Relaxed structures: In6SbAs2P3

Biaxial strain was applied to In6SbAs2P3 in the (0001) plane. Positive strain is tensile. The atoms and the rest of the lattice relaxed, so that the only stress is the imposed one.

In6SbAs2P3 (P31m), relaxed in PBE+D3(BJ) (GPAW):
{"group": "P31m", "cell": {"a": 7.396, "c": 7.047}, "sites": [["As", "2b", "1/3", "2/3", 0.1279], ["In", "1a", 0, 0, 0.526], ["In", "2b", "1/3", "2/3", 0.5045], ["In", "3c", 0, 0.6506, 0.9865], ["P", "3c", 0, 0.6621, 0.6238], ["Sb", "1a", 0, 0, 0.1284]]}

In6SbAs2P3 (P31m), -2% biaxial strain in the (0001) plane, relaxed in PBE (our DFT code):
{"group": "P31m", "cell": {"a": 7.356, "c": 7.216}, "sites": [["As", "2b", "1/3", "2/3", 0.8702], ["In", "1a", 0, 0, 0.476], ["In", "2b", "1/3", "2/3", 0.4979], ["In", "3c", 0, 0.3496, 0.0158], ["P", "3c", 0, 0.3382, 0.3738], ["Sb", "1a", 0, 0, 0.8691]]}

In6SbAs2P3 (P31m), -1% biaxial strain in the (0001) plane, relaxed in PBE (our DFT code):
{"group": "P31m", "cell": {"a": 7.432, "c": 7.178}, "sites": [["As", "2b", "1/3", "2/3", 0.8715], ["In", "1a", 0, 0, 0.4751], ["In", "2b", "1/3", "2/3", 0.4966], ["In", "3c", 0, 0.3496, 0.0144], ["P", "3c", 0, 0.338, 0.3749], ["Sb", "1a", 0, 0, 0.8708]]}

In6SbAs2P3 (P31m), +1% biaxial strain in the (0001) plane, relaxed in PBE (our DFT code):
{"group": "P31m", "cell": {"a": 7.582, "c": 7.105}, "sites": [["As", "2b", "1/3", "2/3", 0.1259], ["In", "1a", 0, 0, 0.5265], ["In", "2b", "1/3", "2/3", 0.5058], ["In", "3c", 0, 0.6504, 0.9883], ["P", "3c", 0, 0.6622, 0.6232], ["Sb", "1a", 0, 0, 0.1258]]}

In6SbAs2P3 (P31m), +2% biaxial strain in the (0001) plane, relaxed in PBE (our DFT code):
{"group": "P31m", "cell": {"a": 7.657, "c": 7.071}, "sites": [["As", "2b", "1/3", "2/3", 0.8753], ["In", "1a", 0, 0, 0.4728], ["In", "2b", "1/3", "2/3", 0.4932], ["In", "3c", 0, 0.3495, 0.0105], ["P", "3c", 0, 0.3377, 0.3777], ["Sb", "1a", 0, 0, 0.8757]]}

In6SbAs2P3 (P31m), +2% biaxial strain in the (0001) plane, relaxed in PBE+D3(BJ) (GPAW):
{"group": "P31m", "cell": {"a": 7.544, "c": 6.971}, "sites": [["As", "2b", "1/3", "2/3", 0.8748], ["In", "1a", 0, 0, 0.4722], ["In", "2b", "1/3", "2/3", 0.4929], ["In", "3c", 0, 0.3494, 0.0107], ["P", "3c", 0, 0.3377, 0.3784], ["Sb", "1a", 0, 0, 0.8751]]}

In6SbAs2P3 (P31m), +2% biaxial strain in the (0001) plane, relaxed in r2SCAN (our DFT code):
{"group": "P31m", "cell": {"a": 7.574, "c": 6.99}, "sites": [["As", "2b", "1/3", "2/3", 0.8755], ["In", "1a", 0, 0, 0.473], ["In", "2b", "1/3", "2/3", 0.494], ["In", "3c", 0, 0.3497, 0.0096], ["P", "3c", 0, 0.3379, 0.3778], ["Sb", "1a", 0, 0, 0.8757]]}

In6SbAs2P3 (P31m), +2% biaxial strain in the (0001) plane, other dimensions held, relaxed in PBE (our DFT code):
{"group": "P31m", "cell": {"a": 7.657, "c": 7.141}, "sites": [["As", "2b", "1/3", "2/3", 0.8747], ["In", "1a", 0, 0, 0.4738], ["In", "2b", "1/3", "2/3", 0.4939], ["In", "3c", 0, 0.3495, 0.0112], ["P", "3c", 0, 0.3378, 0.3768], ["Sb", "1a", 0, 0, 0.8749]]}
